Relaxed structures from a DFT study of Sb on B's site in BP (F-43m)

They can include metastable forms and reference structures, such as a clean host or a free molecule. Learned potentials proposed many of the starting structures, and made any amorphous part.

A periodic cell (B26P27Sb), relaxed in HSE06:
54
Lattice="-6.8043 0 6.8043 0 6.8043 6.8043 -6.8043 6.8043 0" pbc="T T T"
B -2.289 2.296 0.028
B -4.491 4.489 0.031
B -2.28 0.03 2.295
B -4.543 2.275 2.273
B -0.037 2.284 2.293
B -6.793 4.505 2.298
B -2.276 4.547 2.273
B -4.505 6.8 2.298
P -3.406 3.408 3.401
P -5.671 5.676 3.395
P -7.944 7.942 3.399
B -4.466 0.025 4.485
B -6.798 2.298 4.514
B -2.274 2.278 4.546
B -9.052 4.544 4.541
B -4.537 4.541 4.545
B -0.029 4.464 4.485
B -6.805 6.807 4.538
B -2.295 6.805 4.513
B -4.543 9.056 4.543
P -5.673 3.411 5.675
P -7.935 5.674 5.663
P -3.405 5.675 5.676
P -10.201 7.948 5.672
P -5.67 7.937 5.664
P -7.946 10.202 5.675
B -4.508 2.31 6.818
B -6.806 4.544 6.812
B -9.066 6.811 6.803
B -4.539 6.807 6.812
B -6.808 9.068 6.804
B -9.109 11.31 6.819
P -7.942 3.412 7.938
P -10.208 5.679 7.923
P -5.663 5.667 7.935
P -7.94 7.942 7.932
P -3.406 7.942 7.939
P -10.211 10.213 7.93
P -5.675 10.208 7.924
P -12.307 8.132 8.117
P -8.128 12.303 8.121
B -6.801 6.803 9.069
B -9.072 9.075 9.078
B -11.341 11.341 9.081
P -7.935 5.67 10.195
P -10.208 7.932 10.204
P -5.666 7.935 10.196
P -12.483 10.181 10.186
P -7.928 10.21 10.203
P -10.181 12.484 10.187
P -12.041 12.04 12.025
P -8.109 8.114 12.315
P -10.189 10.191 12.458
Sb -13.457 13.448 13.499

A periodic cell (B26P27Sb, charge +2), relaxed in DD-RSH-CAM:
54
Lattice="-6.8043 0 6.8043 0 6.8043 6.8043 -6.8043 6.8043 0" pbc="T T T"
B -2.308 2.313 0.032
B -4.495 4.494 0.032
B -2.298 0.025 2.31
B -4.532 2.27 2.286
B -0.027 2.304 2.31
B -6.777 4.503 2.31
B -2.27 4.537 2.286
B -4.505 6.782 2.31
P -3.401 3.403 3.409
P -5.67 5.672 3.419
P -7.937 7.939 3.419
B -6.795 2.314 4.501
B -9.065 4.545 4.539
B -4.53 4.534 4.548
B -0.008 4.492 4.501
B -11.297 6.809 4.5
B -6.804 6.805 4.549
B -2.31 6.801 4.5
B -9.077 9.077 4.547
B -4.542 9.065 4.54
P -5.676 3.416 5.675
P -7.937 5.674 5.669
P -3.409 5.679 5.676
P -10.198 7.932 5.676
P -5.671 7.937 5.669
P -7.931 10.195 5.675
B -4.503 2.306 6.802
B -6.806 4.546 6.81
B -9.066 6.803 6.81
B -4.541 6.808 6.81
B -6.801 9.065 6.81
B -9.105 11.305 6.802
P -7.937 3.422 7.937
P -10.192 5.673 7.936
P -5.672 5.675 7.931
P -7.935 7.936 7.931
P -3.415 7.938 7.936
P -10.206 10.208 7.922
P -5.67 10.189 7.937
P -12.297 8.125 8.139
P -8.115 12.29 8.139
B -4.538 4.542 9.064
B -6.804 6.805 9.069
B -9.069 9.069 9.064
P -7.931 5.679 10.196
P -10.21 7.936 10.193
P -5.677 7.932 10.196
P -12.474 10.204 10.194
P -7.938 10.211 10.194
P -10.202 12.479 10.193
P -8.164 8.172 12.266
P -12.248 12.243 12.266
P -10.206 10.207 12.461
Sb -6.803 6.806 13.561

A periodic cell (B26P27Sb, charge +1, net moment 1 μB), relaxed in DD-RSH-CAM:
54
Lattice="-6.8043 0 6.8043 0 6.8043 6.8043 -6.8043 6.8043 0" pbc="T T T"
B -2.304 2.309 0.03
B -4.498 4.497 0.03
B -2.298 0.019 2.308
B -4.534 2.268 2.28
B -0.022 2.303 2.308
B -6.781 4.503 2.307
B -2.268 4.539 2.28
B -4.505 6.788 2.309
P -3.402 3.403 3.404
P -5.67 5.673 3.404
P -7.938 7.937 3.404
B -6.794 2.313 4.503
B -9.064 4.546 4.544
B -4.533 4.536 4.544
B -0.009 4.493 4.503
B -11.298 6.81 4.502
B -6.804 6.805 4.542
B -2.309 6.8 4.502
B -9.074 9.075 4.544
B -4.544 9.065 4.544
P -5.67 3.413 5.673
P -7.937 5.673 5.668
P -3.407 5.673 5.673
P -10.201 7.938 5.673
P -5.67 7.937 5.668
P -7.937 10.198 5.673
B -4.5 2.309 6.807
B -6.803 4.543 6.808
B -9.068 6.807 6.808
B -4.539 6.804 6.808
B -6.804 9.067 6.808
B -9.107 11.302 6.807
P -7.936 3.414 7.936
P -10.199 5.675 7.936
P -5.669 5.672 7.932
P -7.938 7.939 7.932
P -3.408 7.936 7.936
P -10.206 10.207 7.925
P -5.671 10.197 7.936
P -12.266 8.154 8.147
P -8.146 12.261 8.147
B -4.538 4.539 9.071
B -6.803 6.805 9.07
B -9.07 9.072 9.071
P -7.934 5.676 10.197
P -10.21 7.935 10.198
P -5.673 7.935 10.197
P -12.476 10.203 10.199
P -7.935 10.212 10.199
P -10.201 12.48 10.198
P -8.168 8.174 12.252
P -12.243 12.241 12.252
P -10.206 10.208 12.463
Sb -6.803 6.806 13.593

A periodic cell (B26P27Sb), relaxed in DD-RSH-CAM:
54
Lattice="-6.8043 0 6.8043 0 6.8043 6.8043 -6.8043 6.8043 0" pbc="T T T"
B -2.289 2.296 0.029
B -4.49 4.488 0.033
B -2.278 0.03 2.295
B -4.542 2.274 2.274
B -0.038 2.283 2.293
B -6.791 4.504 2.299
B -2.275 4.547 2.274
B -4.504 6.799 2.3
P -3.405 3.408 3.401
P -5.67 5.676 3.395
P -7.944 7.941 3.399
B -4.465 0.026 4.486
B -6.797 2.3 4.513
B -2.274 2.278 4.546
B -9.053 4.545 4.542
B -4.537 4.54 4.545
B -0.03 4.463 4.485
B -6.805 6.807 4.538
B -2.296 6.804 4.512
B -4.544 9.056 4.544
P -5.672 3.412 5.675
P -7.935 5.674 5.663
P -3.405 5.675 5.675
P -10.2 7.948 5.672
P -5.67 7.936 5.664
P -7.946 10.2 5.675
B -4.508 2.31 6.817
B -6.806 4.544 6.812
B -9.066 6.81 6.803
B -4.539 6.807 6.812
B -6.808 9.067 6.805
B -9.109 11.309 6.818
P -7.942 3.412 7.937
P -10.207 5.678 7.923
P -5.662 5.667 7.934
P -7.941 7.942 7.931
P -3.406 7.941 7.938
P -10.212 10.213 7.93
P -5.675 10.207 7.924
P -12.302 8.134 8.119
P -8.129 12.299 8.122
B -6.801 6.803 9.068
B -9.072 9.076 9.077
B -11.341 11.341 9.083
P -7.935 5.67 10.194
P -10.208 7.933 10.203
P -5.666 7.935 10.195
P -12.483 10.18 10.185
P -7.93 10.21 10.202
P -10.18 12.485 10.186
P -12.048 12.046 12.034
P -8.114 8.12 12.308
P -10.188 10.19 12.457
Sb -13.458 13.45 13.496
